Relaxed structures: NbTaV2Si4

In NbTaV2Si4, every V atom was replaced by Zr or Mo. Each began in the structure of NbTaV2Si4, and the atoms and the lattice relaxed within its symmetry.

NbTaZr2Si4 (Pmmm), unstable to distortion according to a learned potential, relaxed in PBEsol (GPAW):
{"group": "Pmmm", "cell": {"a": 3.714, "b": 4.714, "c": 7.534}, "sites": [["Nb", "1e", 0, 0.5, 0], ["Si", "2q", 0, 0, 0.2541], ["Si", "2t", 0.5, 0.5, 0.2466], ["Ta", "1d", 0.5, 0, 0.5], ["Zr", "1b", 0.5, 0, 0], ["Zr", "1g", 0, 0.5, 0.5]]}

NbTaZr2Si4 (Pmmm), held on the lattice of NbTaV2Si4, relaxed in PBEsol (GPAW):
{"group": "Pmmm", "cell": {"a": 3.358, "b": 4.443, "c": 7.586}, "sites": [["Nb", "1e", 0, 0.5, 0], ["Si", "2q", 0, 0, 0.2534], ["Si", "2t", 0.5, 0.5, 0.2466], ["Ta", "1d", 0.5, 0, 0.5], ["Zr", "1b", 0.5, 0, 0], ["Zr", "1g", 0, 0.5, 0.5]]}
